CeHI2 (R3m)

CeHI2 was built from LaHI2 (R3m) by replacing La by Ce.

Structure relaxed by rVV10 in the program VASP. Also run on that structure: mTASK (VASP). Relaxed separately: r2SCAN+D3(BJ) (our DFT code).

Computing times, on virtual CPUs of a shared AMD EPYC server
Method | k-points | One run
rVV10 (VASP) | 10×10×10 | not given
r2SCAN+D3(BJ) (our DFT code) | 10×10×10 | 2.6 min on 2 CPUs
mTASK (VASP) | 10×10×10 | not given
HSE06+D3(BJ) (VASP) | 6×6×6 | not given
One run is the wall time to compute the 4-atom cell from scratch, at fixed geometry with those k-points, plus any analysis of its bands, orbitals and charges, which differs between methods.

Spin-orbit coupling is left out of the properties listed below, though the crystal holds I. The formation energy's elemental references include the I2 molecule. rVV10: Without U the 4f levels lie too near the Fermi level. r2SCAN+D3(BJ): Without U the 4f levels lie too near the Fermi level. mTASK: Without U the 4f levels lie too near the Fermi level. The Fermi velocity is from interpolated bands, which at times puts it 10 to 20% too low. mTASK is a more strongly nonlocal form of the meta-GGA TASK, made for the gaps of low-dimensional materials. The density of states is a broadened average over interpolated bands, and can be 20% or more from the value at the Fermi level itself. Bulk CeHI2 was computed with parallel spins. At its relaxed geometry under rVV10, the lower of two antiparallel starts ends within 15 meV per magnetic atom, so the true order is left open. The geometry comes from the rVV10 functional, which tends to make lattice constants too large, by up to about 3%.

The crystal is trigonal, R3m (No. 160, hexagonal axes), with a = 4.176 Å, c = 23.278 Å. Its sites are H 3a (0, 0, 2/3); I 3a (0, 0, 0.4280), 3a (0, 0, 0.2387); Ce 3a (0, 0, 0.9999).

Property | rVV10 | r2SCAN+D3(BJ) | mTASK
Band gap (eV) | 0.00 | 0.31 | 0.42
Formation energy (eV/atom) | −1.451 | −1.574 | n/a
Spin moment per atom (μB) | 0.25 | 0.25 | 0.25
Volume per atom (Å³) | 29.29 | 29.17 | n/a
Density of states at E_F (states/eV per atom) | 1.57 | n/a | n/a
Mean Fermi velocity (10⁵ m/s) | 0.2 | n/a | n/a

It has no band gap in rVV10, and the states at the Fermi level are mainly Ce f.